Relaxed structures: Au2CuSn3

In Au2CuSn3, one Sn atom in 18 (site 1 of 3) was replaced by As or Pb. All runs used one cell of 36 atoms, in which the atoms and the lattice relaxed.

As substituting for Sn (site 1 of 3) in Au2CuSn3 (P-3m1), 1 in 18, relaxed in PBEsol:
{"group": "P31m", "cell": {"a": 7.364, "c": 16.02}, "sites": [["As", "1a", 0, 0, 0.7338], ["Au", "3c", 0, 0.3275, 0.8231], ["Au", "3c", 0, 0.3317, 0.5008], ["Au", "3c", 0, 0.3328, 0.176], ["Au", "3c", 0, 0.3329, 0.9993], ["Cu", "3c", 0, 0.3174, 0.6637], ["Cu", "3c", 0, 0.3336, 0.3381], ["Sn", "1a", 0, 0, 0.087], ["Sn", "1a", 0, 0, 0.4126], ["Sn", "2b", "1/3", "2/3", 0.0871], ["Sn", "2b", "1/3", "2/3", 0.4128], ["Sn", "2b", "1/3", "2/3", 0.7363], ["Sn", "3c", 0, 0.6625, 0.5893], ["Sn", "3c", 0, 0.6639, 0.9108], ["Sn", "3c", 0, 0.667, 0.2636]]}

Pb substituting for Sn (site 1 of 3) in Au2CuSn3 (P-3m1), 1 in 18, relaxed in PBEsol:
{"group": "P31m", "cell": {"a": 7.403, "c": 16.048}, "sites": [["Au", "3c", 0, 0.3336, 0.1765], ["Au", "3c", 0, 0.3341, 0.4995], ["Au", "3c", 0, 0.335, 0.0007], ["Au", "3c", 0, 0.3434, 0.8249], ["Cu", "3c", 0, 0.3331, 0.3376], ["Cu", "3c", 0, 0.3415, 0.6615], ["Pb", "1a", 0, 0, 0.7368], ["Sn", "1a", 0, 0, 0.0882], ["Sn", "1a", 0, 0, 0.4121], ["Sn", "2b", "1/3", "2/3", 0.0878], ["Sn", "2b", "1/3", "2/3", 0.4121], ["Sn", "2b", "1/3", "2/3", 0.7362], ["Sn", "3c", 0, 0.6667, 0.2633], ["Sn", "3c", 0, 0.6686, 0.5862], ["Sn", "3c", 0, 0.6713, 0.9133]]}
